Relaxed structures: RbK3Na2As2

A uniaxial stress strained RbK3Na2As2 along [11-20]. Positive strain is tensile. The atoms and the rest of the lattice relaxed, so that the only stress is the imposed one.

RbK3Na2As2 (P3m1), relaxed in N12-SX (VASP):
{"group": "P3m1", "cell": {"a": 5.315, "c": 10.643}, "sites": [["As", "1a", 0, 0, 0.6591], ["As", "1b", "1/3", "2/3", 0.1708], ["K", "1a", 0, 0, 0.3303], ["K", "1b", "1/3", "2/3", 0.4975], ["K", "1b", "1/3", "2/3", 0.8221], ["Na", "1c", "2/3", "1/3", 0.1753], ["Na", "1c", "2/3", "1/3", 0.6566], ["Rb", "1a", 0, 0, 0.0003]]}

RbK3Na2As2 (P3m1), relaxed in vdW-DF-cx (SIESTA):
{"group": "P3m1", "cell": {"a": 5.371, "c": 10.542}, "sites": [["As", "1a", 0, 0, 0.6599], ["As", "1b", "1/3", "2/3", 0.1687], ["K", "1a", 0, 0, 0.331], ["K", "1b", "1/3", "2/3", 0.4967], ["K", "1b", "1/3", "2/3", 0.8255], ["Na", "1c", "2/3", "1/3", 0.1731], ["Na", "1c", "2/3", "1/3", 0.6582], ["Rb", "1a", 0, 0, 0.9989]]}

RbK3Na2As2 (P3m1), -1% uniaxial strain along [11-20], relaxed in HSE06 (our DFT code):
{"group": "Cm", "cell": {"a": 9.313, "b": 5.308, "c": 10.834, "beta": 90.01}, "sites": [["As", "2a", 0.0014, 0, 0.6595], ["As", "2a", 0.1655, 0.5, 0.1714], ["K", "2a", 0.1675, 0.5, 0.8202], ["K", "2a", 0.1677, 0.5, 0.498], ["K", "2a", 0.4992, 0.5, 0.3296], ["Na", "2a", 0.3312, 0, 0.1747], ["Na", "2a", 0.3355, 0, 0.6573], ["Rb", "2a", 0.4986, 0.5, 0.0013]]}

RbK3Na2As2 (P3m1), -1% uniaxial strain along [11-20], relaxed in PBEsol (our DFT code):
{"group": "Cm", "cell": {"a": 9.25, "b": 5.272, "c": 10.658, "beta": 90.01}, "sites": [["As", "2a", 0.0015, 0, 0.6595], ["As", "2a", 0.1654, 0.5, 0.1703], ["K", "2a", 0.1675, 0.5, 0.8223], ["K", "2a", 0.1677, 0.5, 0.4974], ["K", "2a", 0.4992, 0.5, 0.3303], ["Na", "2a", 0.3313, 0, 0.1741], ["Na", "2a", 0.3354, 0, 0.6576], ["Rb", "2a", 0.4986, 0.5, 0.0004]]}

RbK3Na2As2 (P3m1), -1% uniaxial strain along [11-20], relaxed in r2SCAN (our DFT code):
{"group": "Cm", "cell": {"a": 9.288, "b": 5.295, "c": 10.757, "beta": 90.01}, "sites": [["As", "2a", 0.0013, 0, 0.6593], ["As", "2a", 0.1656, 0.5, 0.1713], ["K", "2a", 0.1675, 0.5, 0.8218], ["K", "2a", 0.1677, 0.5, 0.4979], ["K", "2a", 0.4992, 0.5, 0.3297], ["Na", "2a", 0.3314, 0, 0.1743], ["Na", "2a", 0.3353, 0, 0.6573], ["Rb", "2a", 0.4986, 0.5, 0.0004]]}

RbK3Na2As2 (P3m1), -1% uniaxial strain along [11-20], relaxed in N12-SX (VASP):
{"group": "Cm", "cell": {"a": 9.233, "b": 5.262, "c": 10.668, "beta": 90.01}, "sites": [["As", "2a", 0.0014, 0, 0.6591], ["As", "2a", 0.1654, 0.5, 0.1711], ["K", "2a", 0.1677, 0.5, 0.8217], ["K", "2a", 0.1679, 0.5, 0.4976], ["K", "2a", 0.4992, 0.5, 0.3302], ["Na", "2a", 0.3311, 0, 0.1754], ["Na", "2a", 0.3353, 0, 0.6566], ["Rb", "2a", 0.4985, 0.5, 0.0003]]}

RbK3Na2As2 (P3m1), -1% uniaxial strain along [11-20], relaxed in vdW-DF-cx (SIESTA):
{"group": "Cm", "cell": {"a": 9.326, "b": 5.318, "c": 10.564, "beta": 90.01}, "sites": [["As", "2a", 0.0014, 0, 0.3401], ["As", "2a", 0.1654, 0.5, 0.831], ["K", "2a", 0.1675, 0.5, 0.1749], ["K", "2a", 0.1677, 0.5, 0.5031], ["K", "2a", 0.4993, 0.5, 0.6691], ["Na", "2a", 0.3316, 0, 0.8268], ["Na", "2a", 0.3354, 0, 0.3419], ["Rb", "2a", 0.4983, 0.5, 0.0011]]}

RbK3Na2As2 (P3m1), -2% uniaxial strain along [11-20], relaxed in HSE06 (our DFT code):
{"group": "Cm", "cell": {"a": 9.341, "b": 5.255, "c": 10.864, "beta": 90.01}, "sites": [["As", "2a", 0.0028, 0, 0.6595], ["As", "2a", 0.1643, 0.5, 0.1717], ["K", "2a", 0.1684, 0.5, 0.8198], ["K", "2a", 0.1687, 0.5, 0.4981], ["K", "2a", 0.4983, 0.5, 0.3295], ["Na", "2a", 0.3291, 0, 0.1748], ["Na", "2a", 0.3377, 0, 0.6573], ["Rb", "2a", 0.4973, 0.5, 0.0015]]}

RbK3Na2As2 (P3m1), -2% uniaxial strain along [11-20], relaxed in PBEsol (our DFT code):
{"group": "Cm", "cell": {"a": 9.278, "b": 5.219, "c": 10.685, "beta": 90.01}, "sites": [["As", "2a", 0.0031, 0, 0.6596], ["As", "2a", 0.1641, 0.5, 0.1706], ["K", "2a", 0.1684, 0.5, 0.822], ["K", "2a", 0.1688, 0.5, 0.4975], ["K", "2a", 0.4983, 0.5, 0.3301], ["Na", "2a", 0.3293, 0, 0.1742], ["Na", "2a", 0.3376, 0, 0.6576], ["Rb", "2a", 0.4971, 0.5, 0.0005]]}

RbK3Na2As2 (P3m1), -2% uniaxial strain along [11-20], relaxed in r2SCAN (our DFT code):
{"group": "Cm", "cell": {"a": 9.315, "b": 5.241, "c": 10.784, "beta": 90.02}, "sites": [["As", "2a", 0.0027, 0, 0.6593], ["As", "2a", 0.1645, 0.5, 0.1715], ["K", "2a", 0.1684, 0.5, 0.8215], ["K", "2a", 0.1687, 0.5, 0.498], ["K", "2a", 0.4984, 0.5, 0.3297], ["Na", "2a", 0.3295, 0, 0.1744], ["Na", "2a", 0.3373, 0, 0.6573], ["Rb", "2a", 0.4972, 0.5, 0.0004]]}

RbK3Na2As2 (P3m1), -2% uniaxial strain along [11-20], relaxed in N12-SX (VASP):
{"group": "Cm", "cell": {"a": 9.261, "b": 5.209, "c": 10.695, "beta": 90.02}, "sites": [["As", "2a", 0.0028, 0, 0.6591], ["As", "2a", 0.1643, 0.5, 0.1713], ["K", "2a", 0.1686, 0.5, 0.8213], ["K", "2a", 0.169, 0.5, 0.4977], ["K", "2a", 0.4983, 0.5, 0.3302], ["Na", "2a", 0.3294, 0, 0.1754], ["Na", "2a", 0.3373, 0, 0.6566], ["Rb", "2a", 0.497, 0.5, 0.0004]]}

RbK3Na2As2 (P3m1), -2% uniaxial strain along [11-20], relaxed in vdW-DF-cx (SIESTA):
{"group": "Cm", "cell": {"a": 9.354, "b": 5.264, "c": 10.589, "beta": 90.01}, "sites": [["As", "2a", 0.0029, 0, 0.6598], ["As", "2a", 0.1643, 0.5, 0.1693], ["K", "2a", 0.1684, 0.5, 0.8248], ["K", "2a", 0.1688, 0.5, 0.497], ["K", "2a", 0.4985, 0.5, 0.3309], ["Na", "2a", 0.3297, 0, 0.1735], ["Na", "2a", 0.3372, 0, 0.6578], ["Rb", "2a", 0.4969, 0.5, 0.9989]]}

RbK3Na2As2 (P3m1), -3% uniaxial strain along [11-20], relaxed in HSE06 (our DFT code):
{"group": "Cm", "cell": {"a": 9.371, "b": 5.201, "c": 10.894, "beta": 90.02}, "sites": [["As", "2a", 0.0043, 0, 0.6595], ["As", "2a", 0.1631, 0.5, 0.172], ["K", "2a", 0.1693, 0.5, 0.8193], ["K", "2a", 0.1697, 0.5, 0.4982], ["K", "2a", 0.4974, 0.5, 0.3294], ["Na", "2a", 0.3271, 0, 0.1749], ["Na", "2a", 0.3398, 0, 0.6572], ["Rb", "2a", 0.4959, 0.5, 0.0016]]}

RbK3Na2As2 (P3m1), -3% uniaxial strain along [11-20], relaxed in PBEsol (our DFT code):
{"group": "Cm", "cell": {"a": 9.308, "b": 5.166, "c": 10.713, "beta": 90.02}, "sites": [["As", "2a", 0.0048, 0, 0.6596], ["As", "2a", 0.1627, 0.5, 0.1708], ["K", "2a", 0.1693, 0.5, 0.8216], ["K", "2a", 0.1698, 0.5, 0.4976], ["K", "2a", 0.4975, 0.5, 0.3301], ["Na", "2a", 0.3272, 0, 0.1742], ["Na", "2a", 0.3397, 0, 0.6576], ["Rb", "2a", 0.4957, 0.5, 0.0006]]}

RbK3Na2As2 (P3m1), -3% uniaxial strain along [11-20], relaxed in r2SCAN (our DFT code):
{"group": "Cm", "cell": {"a": 9.344, "b": 5.188, "c": 10.811, "beta": 90.03}, "sites": [["As", "2a", 0.0041, 0, 0.6593], ["As", "2a", 0.1634, 0.5, 0.1717], ["K", "2a", 0.1693, 0.5, 0.8211], ["K", "2a", 0.1697, 0.5, 0.498], ["K", "2a", 0.4975, 0.5, 0.3296], ["Na", "2a", 0.3276, 0, 0.1744], ["Na", "2a", 0.3393, 0, 0.6573], ["Rb", "2a", 0.4958, 0.5, 0.0005]]}

RbK3Na2As2 (P3m1), -3% uniaxial strain along [11-20], relaxed in N12-SX (VASP):
{"group": "Cm", "cell": {"a": 9.289, "b": 5.156, "c": 10.723, "beta": 90.02}, "sites": [["As", "2a", 0.0042, 0, 0.6592], ["As", "2a", 0.1633, 0.5, 0.1715], ["K", "2a", 0.1694, 0.5, 0.821], ["K", "2a", 0.1699, 0.5, 0.4977], ["K", "2a", 0.4974, 0.5, 0.3302], ["Na", "2a", 0.3279, 0, 0.1754], ["Na", "2a", 0.3391, 0, 0.6566], ["Rb", "2a", 0.4956, 0.5, 0.0004]]}

RbK3Na2As2 (P3m1), -3% uniaxial strain along [11-20], relaxed in vdW-DF-cx (SIESTA):
{"group": "Cm", "cell": {"a": 9.39, "b": 5.21, "c": 10.613, "beta": 90.06}, "sites": [["As", "2a", 0.005, 0, 0.6598], ["As", "2a", 0.1627, 0.5, 0.1695], ["K", "2a", 0.1695, 0.5, 0.8246], ["K", "2a", 0.17, 0.5, 0.497], ["K", "2a", 0.4974, 0.5, 0.3308], ["Na", "2a", 0.3272, 0, 0.1735], ["Na", "2a", 0.3393, 0, 0.6579], ["Rb", "2a", 0.4955, 0.5, 0.999]]}

RbK3Na2As2 (P3m1), -3% uniaxial strain along [11-20], other dimensions held, relaxed in HSE06 (our DFT code):
{"group": "Cm", "cell": {"a": 9.287, "b": 5.201, "c": 10.806, "beta": 90.0}, "sites": [["As", "2a", 0.0033, 0, 0.3405], ["As", "2a", 0.1639, 0.5, 0.8285], ["K", "2a", 0.1688, 0.5, 0.1795], ["K", "2a", 0.1691, 0.5, 0.502], ["K", "2a", 0.498, 0.5, 0.6703], ["Na", "2a", 0.3288, 0, 0.8254], ["Na", "2a", 0.338, 0, 0.3426], ["Rb", "2a", 0.4967, 0.5, 0.9991]]}

RbK3Na2As2 (P3m1), -3% uniaxial strain along [11-20], other dimensions held, relaxed in PBEsol (our DFT code):
{"group": "Cm", "cell": {"a": 9.224, "b": 5.166, "c": 10.631, "beta": 90.0}, "sites": [["As", "2a", 0.0036, 0, 0.3404], ["As", "2a", 0.1636, 0.5, 0.8296], ["K", "2a", 0.1688, 0.5, 0.1775], ["K", "2a", 0.1692, 0.5, 0.5025], ["K", "2a", 0.498, 0.5, 0.6697], ["Na", "2a", 0.3289, 0, 0.826], ["Na", "2a", 0.3379, 0, 0.3423], ["Rb", "2a", 0.4966, 0.5, 0]]}

RbK3Na2As2 (P3m1), -3% uniaxial strain along [11-20], other dimensions held, relaxed in r2SCAN (our DFT code):
{"group": "Cm", "cell": {"a": 9.263, "b": 5.188, "c": 10.73, "beta": 90.0}, "sites": [["As", "2a", 0.0031, 0, 0.3406], ["As", "2a", 0.1641, 0.5, 0.8287], ["K", "2a", 0.1687, 0.5, 0.1779], ["K", "2a", 0.1692, 0.5, 0.5022], ["K", "2a", 0.498, 0.5, 0.6701], ["Na", "2a", 0.3291, 0, 0.8258], ["Na", "2a", 0.3377, 0, 0.3426], ["Rb", "2a", 0.4967, 0.5, 0.0001]]}

RbK3Na2As2 (P3m1), -3% uniaxial strain along [11-20], other dimensions held, relaxed in N12-SX (VASP):
{"group": "Cm", "cell": {"a": 9.206, "b": 5.156, "c": 10.645, "beta": 90.0}, "sites": [["As", "2a", 0.0031, 0, 0.3408], ["As", "2a", 0.1641, 0.5, 0.8288], ["K", "2a", 0.1689, 0.5, 0.1781], ["K", "2a", 0.1693, 0.5, 0.5025], ["K", "2a", 0.498, 0.5, 0.6696], ["Na", "2a", 0.3293, 0, 0.8248], ["Na", "2a", 0.3374, 0, 0.3433], ["Rb", "2a", 0.4966, 0.5, 0.0001]]}

RbK3Na2As2 (P3m1), -3% uniaxial strain along [11-20], other dimensions held, relaxed in vdW-DF-cx (SIESTA):
{"group": "Cm", "cell": {"a": 9.303, "b": 5.21, "c": 10.542, "beta": 90.0}, "sites": [["As", "2a", 0.0037, 0, 0.3403], ["As", "2a", 0.1636, 0.5, 0.8308], ["K", "2a", 0.1689, 0.5, 0.175], ["K", "2a", 0.1692, 0.5, 0.5031], ["K", "2a", 0.498, 0.5, 0.669], ["Na", "2a", 0.3291, 0, 0.8264], ["Na", "2a", 0.3377, 0, 0.3423], ["Rb", "2a", 0.4965, 0.5, 0.0011]]}
